Computed properties of Ti2As2O (Cmcm)

This crystal was derived from Si2N2O (Cmc21) by replacing Si by Ge, then replacing N by As, then replacing Ge by Ti.

Method
VASP relaxed the cell in PBE, with PBE PAW potentials (O, Ti_sv, As), a 520 eV cutoff, Gaussian smearing of 0.02 eV. A copy was also relaxed with the machine-learned potential MACE-MPA-0.

Computing times, on virtual CPUs of a shared server
Method | k-points | One run
PBE (VASP) | 4×4×4 | not given
r2SCAN (GPAW) | 4×4×4 | 16 min on 8 CPUs
MACE-MPA-0 | n/a | under 1 s on 1 CPU
One run is the wall time to compute the 10-atom cell from scratch, at fixed geometry with those k-points, plus any analysis of its bands, orbitals and charges, which differs between methods.

The cell's proportions changed by 54% as it relaxed.

Structure
The crystal is orthorhombic, Cmcm (No. 63), with a = 11.048 Å, b = 8.291 Å, c = 5.111 Å. Its sites are As 8g (0.3324, 0.351, 1/4); O 4c (0, 0.220, 1/4); Ti 8g (0.1572, 0.155, 1/4). Ti has 4 As at 2.52 to 2.56 and 1 O at 1.82 Å.

Stability
At 0 K, PBE finds no imaginary vibration at the zone centre, though MACE-MPA-0 finds a vibration that is very soft or unstable.

Properties
Method | Formation energy (eV/atom) | Volume per atom (Å³) | Bulk modulus (GPa)
PBE | −1.221 | 23.41 | n/a
MACE-MPA-0 | −1.237 | 24.00 | 37

It has no band gap in PBE.